Cubic MoGe3 from first principles

This crystal was modelled from NbGe3 (Pm-3n; itself made from VGe3 by substitution) by replacing Nb by Mo.

We optimised the atoms and lattice with plane-wave PBE in VASP, keeping the symmetry. For comparison we relaxed it with the machine-learned potential PET-OMat-S and SCAN (GPAW).

Computing times, on virtual CPUs of a shared server
Method | k-points | One run
PBE (VASP) | 7×7×7 | not given
SCAN (GPAW) | 7×7×7 | 2.5 min on 2 CPUs
PET-OMat-S | n/a | under 1 s on 1 CPU
One run is the wall time to compute the 8-atom cell from scratch, at fixed geometry with those k-points, plus any analysis of its bands, orbitals and charges, which differs between methods.

The density of states is a broadened average over interpolated bands, and can be 20% or more from the value at the Fermi level itself.

The crystal is cubic (Pm-3n). Its primitive cell in fractional coordinates:
a, b, c = 5.072, 5.072, 5.072 Å; α, β, γ = 90°, 90°, 90°
Ge 0.25 0 0.5
Ge 0.5 0.75 0
Ge 0.75 0 0.5
Ge 0.5 0.25 0
Ge 0 0.5 0.75
Ge 0 0.5 0.25
Mo 0 0 0
Mo 0.5 0.5 0.5

Property | PBE | PET-OMat-S | SCAN
Formation energy (eV/atom) | 0.259 | 0.251 | n/a
Volume per atom (Å³) | 16.31 | 16.14 | 15.65
Bulk modulus (GPa) | n/a | 119 | n/a
Density of states at E_F (states/eV per atom) | 0.55 | n/a | 0.48

It has no band gap in PBE, and the states at the Fermi level are mainly Mo d.

At 0 K, PET-OMat-S finds no imaginary vibration in a supercell of 64 atoms. In PBE it is unstable against its elements.